Crystal record: ScHf2Cr9 (R-3m)

ScHf2Cr9 was built from ScHf2Fe9 (R-3m) by replacing Fe by Cr.

Method
The geometry is from r2SCAN (VASP, 450 eV cutoff) under symmetry constraints. Single-point runs followed with OFR2 (VASP). Values from PBEsol (Quantum ESPRESSO) and the machine-learned potential MACE-MPA-0 follow a separate relaxation.

Computing times, on virtual CPUs of a shared Intel Xeon server
Method | k-points | One run
r2SCAN (VASP) | 7×7×7 | not given
r2SCAN (GPAW) | 7×7×7 | 18 min on 8 CPUs
PBEsol (Quantum ESPRESSO) | 7×7×7 | not given
OFR2 (VASP) | 7×7×7 | not given
MACE-MPA-0 | n/a | under 1 s on 1 CPU
One run is the wall time to compute the 12-atom cell from scratch, at fixed geometry with those k-points, plus any analysis of its bands, orbitals and charges, which differs between methods.

The properties listed below are for a state with no moment on Cr. OFR2 is an orbital-free form of r2SCAN, made for metals, which takes the density's Laplacian in place of the kinetic energy density. The density of states is a broadened average over interpolated bands, and can be 20% or more from the value at the Fermi level itself.

Properties
Property | r2SCAN | PBEsol | MACE-MPA-0 | OFR2
Formation energy (eV/atom) | 0.277 | 0.050 | 0.037 | n/a
Volume per atom (Å³) | 14.01 | 13.84 | 14.45 | n/a
Bulk modulus (GPa) | n/a | n/a | 196 | n/a
Density of states within 0.4 eV of E_F (states/eV per atom) | 0.76 | 0.83 | n/a | 0.83

It has no band gap in r2SCAN, and the states at the Fermi level are mainly Cr d.

Stability
At 0 K, MACE-MPA-0 finds no imaginary vibration in a supercell of 48 atoms. In r2SCAN it is unstable against its elements.

Structure
data_ScHf2Cr9
_symmetry_space_group_name_H-M 'R-3m'
_symmetry_Int_Tables_number 166
_cell_length_a 5.019
_cell_length_b 5.019
_cell_length_c 23.112
_cell_angle_alpha 90
_cell_angle_beta 90
_cell_angle_gamma 120
loop_
_atom_site_label
_atom_site_fract_x
_atom_site_fract_y
_atom_site_fract_z
Sc1 0 0 0
Cr1 0 0 0.5
Cr2 0 0 0.3326
Cr3 0.5008 0.0017 0.0818
Hf1 0 0 0.1438